Relaxed structures: K2Ca2PAs

In K2Ca2PAs, every K atom was replaced by Na or Rb. Each began in the structure of K2Ca2PAs, and the atoms and the lattice relaxed within its symmetry.

K2Ca2PAs (P4mm), relaxed in LDA (GPAW):
{"group": "P4mm", "cell": {"a": 4.937, "c": 7.363}, "sites": [["As", "1a", 0, 0, 0.4272], ["Ca", "2c", 0, 0.5, 0.6291], ["K", "1a", 0, 0, 0.9982], ["K", "1b", 0.5, 0.5, 0.2467], ["P", "1b", 0.5, 0.5, 0.8158]]}

K2Ca2PAs (P4mm), relaxed in vdW-DF3-opt1 (Quantum ESPRESSO):
{"group": "P4mm", "cell": {"a": 4.98, "c": 7.484}, "sites": [["As", "1a", 0, 0, 0.4272], ["Ca", "2c", 0, 0.5, 0.6292], ["K", "1a", 0, 0, 0.9979], ["K", "1b", 0.5, 0.5, 0.2469], ["P", "1b", 0.5, 0.5, 0.8156]]}

Na2Ca2PAs (P4mm), unstable to distortion according to a learned potential, relaxed in PBEsol (VASP):
{"group": "P4mm", "cell": {"a": 4.962, "c": 6.968}, "sites": [["As", "1a", 0, 0, 0.417], ["Ca", "2c", 0, 0.5, 0.6303], ["Na", "1a", 0, 0, 0.0137], ["Na", "1b", 0.5, 0.5, 0.2285], ["P", "1b", 0.5, 0.5, 0.8264]]}

Na2Ca2PAs (P4mm), unstable to distortion according to a learned potential, relaxed in r2SCAN (VASP):
{"group": "P4mm", "cell": {"a": 4.988, "c": 7.031}, "sites": [["As", "1a", 0, 0, 0.4158], ["Ca", "2c", 0, 0.5, 0.63], ["Na", "1a", 0, 0, 0.015], ["Na", "1b", 0.5, 0.5, 0.2269], ["P", "1b", 0.5, 0.5, 0.8284]]}

Na2Ca2PAs (P4mm), unstable to distortion according to a learned potential, relaxed in LDA (GPAW):
{"group": "P4mm", "cell": {"a": 4.886, "c": 6.88}, "sites": [["As", "1a", 0, 0, 0.4143], ["Ca", "2c", 0, 0.5, 0.63], ["Na", "1a", 0, 0, 0.0125], ["Na", "1b", 0.5, 0.5, 0.23], ["P", "1b", 0.5, 0.5, 0.8294]]}

Na2Ca2PAs (P4mm), unstable to distortion according to a learned potential, relaxed in vdW-DF3-opt1 (Quantum ESPRESSO):
{"group": "P4mm", "cell": {"a": 4.924, "c": 7.003}, "sites": [["As", "1a", 0, 0, 0.4136], ["Ca", "2c", 0, 0.5, 0.6301], ["Na", "1a", 0, 0, 0.0122], ["Na", "1b", 0.5, 0.5, 0.2302], ["P", "1b", 0.5, 0.5, 0.8299]]}

Rb2Ca2PAs (P4mm), relaxed in PBEsol (VASP):
{"group": "P4mm", "cell": {"a": 5.056, "c": 7.75}, "sites": [["As", "1a", 0, 0, 0.4369], ["Ca", "2c", 0, 0.5, 0.6289], ["P", "1b", 0.5, 0.5, 0.8052], ["Rb", "1a", 0, 0, 0.997], ["Rb", "1b", 0.5, 0.5, 0.2492]]}

Rb2Ca2PAs (P4mm), relaxed in r2SCAN (VASP):
{"group": "P4mm", "cell": {"a": 5.103, "c": 7.852}, "sites": [["As", "1a", 0, 0, 0.4384], ["Ca", "2c", 0, 0.5, 0.6286], ["P", "1b", 0.5, 0.5, 0.8043], ["Rb", "1a", 0, 0, 0.9976], ["Rb", "1b", 0.5, 0.5, 0.2487]]}

Rb2Ca2PAs (P4mm), relaxed in LDA (GPAW):
{"group": "P4mm", "cell": {"a": 4.978, "c": 7.61}, "sites": [["As", "1a", 0, 0, 0.4348], ["Ca", "2c", 0, 0.5, 0.6289], ["P", "1b", 0.5, 0.5, 0.8082], ["Rb", "1a", 0, 0, 0.996], ["Rb", "1b", 0.5, 0.5, 0.2493]]}

Rb2Ca2PAs (P4mm), relaxed in vdW-DF3-opt1 (Quantum ESPRESSO):
{"group": "P4mm", "cell": {"a": 5.028, "c": 7.736}, "sites": [["As", "1a", 0, 0, 0.4351], ["Ca", "2c", 0, 0.5, 0.629], ["P", "1b", 0.5, 0.5, 0.8076], ["Rb", "1a", 0, 0, 0.9959], ["Rb", "1b", 0.5, 0.5, 0.2494]]}
